Hf2B3 (Cmcm)

The starting structure is a calculated one, made by putting other elements into a structure from the Materials Project or the Crystallography Open Database and relaxing it with the learned potential PET-OMat.

How was it computed?
We optimised the atoms and lattice with plane-wave r2SCAN in VASP, keeping the symmetry. For comparison we relaxed it with the machine-learned potential PET-OMat-S.

Computing times, on virtual CPUs of a shared AMD EPYC server
Method | k-points | One run
r2SCAN (VASP) | 9×8×8 | 4.3 min on 2 CPUs
r2SCAN+rVV10 (VASP) | 9×8×8 | 2.5 min on 8 CPUs
MS-PBEl (VASP) | 9×8×8 | 2.5 min on 4 CPUs
PET-OMat-S | n/a | under 1 s on 1 CPU
One run is the wall time to compute the 10-atom cell from scratch, at fixed geometry with those k-points, plus any analysis of its bands, orbitals and charges, which differs between methods.

Optical values are for the mean permittivity over polarisations, from direct transitions, broadened by 0.1 eV or more, and lack excitons, local fields and phonons. They have a k-mesh of their own (12×12×12), which can leave them a few per cent off. Free electrons have Gaussian fillings of 0.2 eV here, and an assumed damping of 0.1 eV. In tests on known metals, the reflectance of orange or red light was typically 5 points off, but up to 30 in coloured ones such as copper and gold. In tests on known crystals, the index and extinction at 193 nm were typically 0.1 off, and at times 0.6.

Where are the atoms?
data_Hf2B3
_symmetry_space_group_name_H-M 'Cmcm'
_symmetry_Int_Tables_number 63
_cell_length_a 3.473
_cell_length_b 20.091
_cell_length_c 3.166
_cell_angle_alpha 90
_cell_angle_beta 90
_cell_angle_gamma 90
loop_
_atom_site_label
_atom_site_fract_x
_atom_site_fract_y
_atom_site_fract_z
B1 0 0.6133 0.25
B2 0 0.5226 0.25
B3 0 0.3399 0.25
Hf1 0 0.0678 0.75
Hf2 0 0.2024 0.25

What is known of its stability?
At 0 K, PET-OMat-S finds no imaginary vibration in a supercell of 40 atoms.

What does the calculation predict?
Property | r2SCAN | PET-OMat-S
Formation energy (eV/atom) | −0.969 | −0.892
Volume per atom (Å³) | 11.05 | 11.13
Reflectance at 589 nm (%) | 45.1 | n/a
Refractive index at 589 nm | 3.30 | n/a
Extinction coefficient at 193 nm | 1.99 | n/a
Bulk modulus (GPa) | n/a | 217

It has no band gap in r2SCAN, and the states at the Fermi level are mainly Hf d. In GPAW, PBEsol gives an extinction coefficient at 193 nm of 1.78 (while in VASP it gives 1.95).